Trigonal Sc3GaH12 from first principles

This crystal was modelled from AlH3 (Fd-3m) by replacing 25% of the Al by Ga in an ordered pattern, then replacing Al by Sc.

We optimised the atoms and lattice with plane-wave r2SCAN in VASP, keeping the symmetry. For comparison we relaxed it with PBEsol (VASP) and the machine-learned potential SevenNet-0.

Computing times, on virtual CPUs of a shared Intel Xeon server
Method | k-points | One run
r2SCAN (VASP) | 5×5×5 | 3.3 min on 2 CPUs
PBEsol (VASP) | 5×5×5 | 3.6 min on 1 CPU
SevenNet-0 | n/a | under 1 s on 1 CPU
One run is the wall time to compute the 16-atom cell from scratch, at fixed geometry with those k-points, plus any analysis of its bands, orbitals and charges, which differs between methods.

A machine-learned potential finds that this structure, once disturbed, distorts and gains at least 180 meV per atom.

The crystal is trigonal (R-3m). Its primitive cell in POSCAR format:
Sc3GaH12
1.0
0.2407 4.93 4.93
5.1707 0 5.1707
5.1707 5.1707 0
H Ga Sc
12 1 3
Direct
0.2946 0.3405 0.6825
0.7045 0.6805 0.3075
0.2946 0.6825 0.3405
0.7045 0.3075 0.6805
0.7045 0.3075 0.3075
0.2946 0.6825 0.6825
0.9554 0.9095 0.5675
0.5455 0.5695 0.9425
0.9554 0.5675 0.9095
0.5455 0.9425 0.5695
0.5455 0.9425 0.9425
0.9554 0.5675 0.5675
0.125 0.625 0.625
0.625 0.125 0.625
0.625 0.625 0.125
0.625 0.625 0.625

Band gap (eV): r2SCAN gives 1.63, PBEsol gives 0.99
Formation energy (eV/atom): r2SCAN gives −0.112, PBEsol gives −0.034, SevenNet-0 gives −0.147
Volume per atom (Å³): r2SCAN gives 16.07, PBEsol gives 15.85, SevenNet-0 gives 15.13
Bulk modulus (GPa): r2SCAN gives 28, PBEsol gives 25, SevenNet-0 gives 19

In r2SCAN the gap is indirect; the valence edge is mainly H s; the conduction edge is mainly Sc d. SCAN in the program GPAW has no result, as it didn't converge within the allowed steps.

At 0 K, PBEsol finds it unstable, with imaginary vibration at the zone centre (down to 238i cm⁻¹).